SrLa2Co2O7 (Cm)

The starting structure is that of BaLa2Fe2O7 (I4/mmm), with Fe replaced by Co, and Ba replaced by Sr.

Method
VASP relaxed the atoms and the lattice in PBE+U, with PBE PAW potentials (O, Co, Sr_sv, La), a 520 eV cutoff, Gaussian smearing of 0.05 eV, U = 3.32 eV on Co d and 6×6×6 k-points along the computed cell's own vectors. r2SCAN was run once at that geometry, with no U, from the same starting spins. The spins are collinear and spin–orbit coupling is left out, so no moment has an orbital part. An atom's moment is the part within a sphere round it, so the atoms' moments needn't add up to the cell's. In a test, such moments on V to Ni lay typically 0.2 to 0.4 μB from measured ordered moments. In a test, a search of spin orders like the one below ended with antiparallel spins for three in four known antiferromagnets, and with parallel ones for seven in eight ferromagnets.

Computing times, on virtual CPUs of a shared server
Method | k-points | Work | Runs | Total CPU time
PBE+U (VASP) | 6×6×6 | 1 cell of 12 atoms, relaxed | 39 | 25 h
r2SCAN (VASP) | 6×6×6 | 1 cell of 12 atoms, fixed geometry | 1 | 17 h
A total includes any relaxation, mostly from another method's geometry, and further runs for band edges, spin states, other properties or references, whose cells and meshes can differ.

In a metal, r2SCAN tends to overstate moments. The PBE+U formation energy is against the pure elements, each relaxed by the same method but with no U on Co. It includes the fitted corrections of Wang et al. (2021) that the Materials Project uses: −0.687 eV for each O and −1.638 eV for each Co. In a test on known compounds, such values lay typically 0.05 eV per atom from measured enthalpies, and over 0.18 in one case of ten. It doesn't show whether the crystal is stable against other compounds.

Structure
The crystal is monoclinic, Cm (No. 8), with a = 5.496 Å, b = 5.480 Å, c = 10.696 Å, β = 104.7°. These and the sites are of the conventional cell, and the computed one has 12 atoms.

Element | Site | Position | Spin moment in PBE+U (μB) | Spin moment in r2SCAN (μB)
O | 2a | 0.8010, 0, 0.5917 | 0.03 | 0.04
O | 2a | 0.2057, 0, 0.4116 | 0.08 | 0.00
O | 4b | 0.1473, 0.2511, 0.7972 | −0.01 | 0.05
O | 4b | 0.3547, 0.2498, 0.2064 | 0.11 | −0.01
O | 2a | 0.0020, 0, 0.0047 | 0.31 | 0.04
Co | 2a | 0.8993, 0, 0.8013 | 2.30 | 2.26
Co | 2a | 0.0929, 0, 0.1800 | 2.92 | 1.82
Sr | 2a | 0.5000, 0, 0.9925 | 0.00 | 0.00
La | 2a | 0.6816, 0, 0.3598 | 0.00 | 0.01
La | 2a | 0.3131, 0, 0.6378 | 0.01 | 0.00

Results
Property | Method and value
Net spin moment of the 12-atom cell | PBE+U gives 6.00 μB, r2SCAN gives 4.29 μB
Formation energy | PBE+U gives −2.683 eV/atom
Volume | PBE+U gives 12.98 Å³ per atom

In PBE+U the state given has parallel spins, and no gap or one of under 0.1 eV. Its spins started with sizes of 4 μB on Co. The crystal was first relaxed from a start with parallel spins, and two other patterns of signs were then tried at that geometry. The first state was taken further. The nearest other had antiparallel spins that cancel, and lay within 1 meV per atom of Co of it, above or below. So small a difference leaves the true order open. The same was done from low starting moments on Co, which ended 25 meV per atom higher, with no moment on Co. While the symmetry was kept, the lowest of these states had partly filled d levels and no gap. So it was relaxed again with no symmetry, which lets the d orbitals fill otherwise. That lowered it by 33 meV per atom, and gave the structure and values here. The orders weren't compared again. Any distortions of under 0.02 Å were then averaged out. The crystal started in the space group I4/mmm and ended in Cm. That change may belong to this one state at 0 K, and need not be seen in a sample. r2SCAN reached another spin state than PBE+U did.